Computed properties of HfZrCSe (P-6m2)

HfZrCSe was modelled from HfZrCS (P-6m2) by replacing S by Se.

How was it computed?
r2SCAN: meta-GGA DFT (our DFT code), gave the structure
PBEsol: plane-wave DFT (our DFT code), relaxed for itself
PET-OMAD-S: machine-learned potential, relaxed for itself
N12: plane-wave DFT (VASP), relaxed for itself

Computing times, on virtual CPUs of a shared AMD EPYC server
Method | k-points | One run
r2SCAN (our DFT code) | 13×13×3 | 62 s on 1 CPU
r2SCAN (VASP) | 13×13×3 | not given
PBEsol (our DFT code) | 13×13×3 | 40 s on 1 CPU
N12 (VASP) | 13×13×3 | not given
r2SCAN+rVV10 (VASP) | 13×13×3 | not given
HSE06 (our DFT code) | 12×12×3 | 78 s on 8 CPUs
PET-OMAD-S | n/a | under 1 s on 1 CPU
One run is the wall time to compute the 8-atom cell from scratch, at fixed geometry with those k-points, plus any analysis of its bands, orbitals and charges, which differs between methods.

The formation energy's elemental references include diamond-cubic C. N12 is a nonseparable gradient functional of the Minnesota family, fitted to molecules and solids. The density of states is a broadened average over interpolated bands, and can be 20% or more from the value at the Fermi level itself.

Where are the atoms?
The crystal is hexagonal (P-6m2). Its primitive cell in extended XYZ format, in Å:
8
Lattice="3.4574 0 0 -1.7287 2.9942 0 0 0 12.5009" pbc="T T T"
C 1.729 0.998 3.192
C 1.729 0.998 9.309
Se 0 0 0
Se 0 1.996 6.25
Zr 0 1.996 1.946
Zr 0 1.996 10.555
Hf 0 0 4.323
Hf 0 0 8.178

What is known of its stability?
At 0 K, PET-OMAD-S finds no imaginary vibration in a supercell of 32 atoms.

What does the calculation predict?
Property | Method and value
Formation energy (eV/atom) | r2SCAN gives −1.384, PBEsol gives −1.295, PET-OMAD-S gives −1.303, N12 gives −1.229
Volume per atom (Å³) | r2SCAN gives 16.18, PBEsol gives 15.71, PET-OMAD-S gives 15.72, N12 gives 15.40
Bulk modulus (GPa) | PET-OMAD-S gives 156
Density of states within 0.4 eV of E_F (states/eV per atom) | r2SCAN gives 0.21, PBEsol gives 0.21, N12 gives 0.21

It has no band gap in r2SCAN, and the states at the Fermi level are mainly Zr d and Hf d. It has none in HSE06 either.